Crystal record: Ni2AsP2O10 (P21/m)

The starting structure is that of Co2P3O10 (P21/m), with Co replaced by Ni, and the P on one of its sites replaced by As.

VASP relaxed the atoms and the lattice in PBE+U, with PBE PAW potentials (O, P, Ni_pv, As), a 520 eV cutoff, Gaussian smearing of 0.05 eV, U = 6.2 eV on Ni d and 5×3×3 k-points along the computed cell's own vectors. r2SCAN was run once at that geometry, with no U, from the same starting spins. The spins are collinear and spin–orbit coupling is left out, so no moment has an orbital part. An atom's moment is the part within a sphere round it, so the atoms' moments needn't add up to the cell's. In a test, such moments on V to Ni lay typically 0.2 to 0.4 μB from measured ordered moments. In a test, a search of spin orders like the one below ended with antiparallel spins for three in four known antiferromagnets, and with parallel ones for seven in eight ferromagnets.

Computing times, on virtual CPUs of a shared Intel Xeon server
Method | k-points | Work | Runs | Total CPU time
PBE+U (VASP) | 5×3×3 | 1 cell of 30 atoms, relaxed | 14 | 10 h
r2SCAN (VASP) | 5×3×3 | 1 cell of 30 atoms, fixed geometry | 1 | 82 min
A total includes any relaxation, mostly from another method's geometry, and further runs for band edges, spin states, other properties or references, whose cells and meshes can differ.

The PBE+U formation energy is against the pure elements, each relaxed by the same method but with no U on Ni. It includes the fitted corrections of Wang et al. (2021) that the Materials Project uses: −0.687 eV for each O and −2.541 eV for each Ni. In a test on known compounds, such values lay typically 0.05 eV per atom from measured enthalpies, and over 0.18 in one case of ten. It doesn't show whether the crystal is stable against other compounds.

The crystal is monoclinic (P21/m). Its 30-atom cell in POSCAR format:
Ni2AsP2O10
1.0
4.7493 0 0.0192
0 8.448 0
-1.2833 0 9.0872
O P Ni As
20 4 4 2
Direct
0.599 0.75 0.7042
0.7784 0.5974 0.5054
0.2216 0.4026 0.4946
0.6842 0.4218 0.8237
0.6872 0.25 0.5542
0.5512 0.75 0.9603
0.8337 0.75 0.2324
0.3158 0.5782 0.1763
0.1807 0.8997 0.7847
0.3127 0.75 0.4458
0.8193 0.3997 0.2153
0.4488 0.25 0.0397
0.2216 0.0974 0.4946
0.401 0.25 0.2958
0.7784 0.9026 0.5054
0.1807 0.6003 0.7847
0.1663 0.25 0.7676
0.6842 0.0782 0.8237
0.3158 0.9218 0.1763
0.8193 0.1003 0.2153
0.6443 0.25 0.1927
0.3557 0.75 0.8073
0.6151 0.75 0.5303
0.3849 0.25 0.4697
0.0535 0.934 0.34
0.9465 0.066 0.66
0.0535 0.566 0.34
0.9465 0.434 0.66
0.489 0.75 0.1491
0.511 0.25 0.8509

Spin moments in μB, in the same order of atoms:
PBE+U: 0.00 0.00 0.00 −0.21 −0.04 −0.01 0.07 0.21 −0.21 0.04 0.21 0.01 0.00 0.00 0.00 −0.21 −0.07 −0.21 0.21 0.21 0.00 0.00 0.00 0.00 1.84 −1.84 1.84 −1.84 0.00 0.00
r2SCAN: 0.01 0.00 0.00 −0.20 −0.07 0.00 0.10 0.20 −0.19 0.07 0.19 0.00 0.00 −0.01 0.00 −0.19 −0.10 −0.20 0.20 0.19 0.00 0.00 0.00 0.00 1.83 −1.83 1.83 −1.83 0.00 0.00

Net spin moment of the 30-atom cell: PBE+U gives 0.00 μB, r2SCAN gives 0.00 μB
Formation energy: PBE+U gives −1.960 eV/atom
Volume: PBE+U gives 12.16 Å³ per atom

In PBE+U the state given has antiparallel spins that cancel, and a gap at the computed k-points. Its spins started with sizes of 3 μB on Ni. The crystal was first relaxed from a start with parallel spins, and two other patterns of signs were then tried at that geometry. The lower lay 3 meV per atom of Ni below the first state, so it was relaxed in its turn and is the one given. The first had parallel spins, with a net moment of 9.87 μB for this cell. So small a difference leaves the true order open. The relaxation kept the symmetry of the atoms and their starting spins. Any distortions of under 0.02 Å were then averaged out.